Orthorhombic MgPb2Be2S5 from first principles

MgPb2Be2S5 was derived from MgPb2Hg2S5 (Imm2; itself made from PbS by substitution) by replacing Hg by Be.

We optimised the atoms and lattice with plane-wave PBEsol in VASP, keeping the symmetry.

Computing times, on virtual CPUs of a shared server
Method | k-points | One run
PBEsol (VASP) | 8×8×8 | 4.3 min on 2 CPUs
One run is the wall time to compute the 10-atom cell from scratch, at fixed geometry with those k-points, plus any analysis of its bands, orbitals and charges, which differs between methods.

An atom moved by 0.9 Å as the cell relaxed, so its bonds may not be those that it was built with. The cell's proportions changed by 25% as it relaxed. A machine-learned potential finds that this structure, once disturbed, distorts and gains at least 75 meV per atom. Spin-orbit coupling is left out of the properties listed below, though the crystal holds Pb. The formation energy's elemental references include the S8 molecule.

The crystal is orthorhombic (Imm2). Its primitive cell in JSON:
{"lattice_angstrom": [[-3.7143, 0.0, 0.0], [0.0, 5.1168, 0.0], [1.8572, -2.5584, -11.255]], "species": ["Mg", "S", "S", "S", "S", "S", "Be", "Be", "Pb", "Pb"], "fractional": [[0.3951, 0.3951, 0.7902], [0.9673, 0.4673, 0.9345], [0.375, 0.875, 0.75], [0.8087, 0.3087, 0.6174], [0.1619, 0.6619, 0.3239], [0.6043, 0.1043, 0.2086], [0.8372, 0.8372, 0.6743], [0.6238, 0.6238, 0.2476], [0.0139, 0.0139, 0.0278], [0.2128, 0.2128, 0.4257]]}

Band gap (eV): PBEsol gives 0.11
Formation energy (eV/atom): PBEsol gives −0.581
Volume per atom (Å³): PBEsol gives 21.39

The PBEsol gap is so narrow that the bands may be crossed or inverted. The machine-learned potential SevenNet-l3i5 has no result, as its cell changes shape by over a third as it relaxes.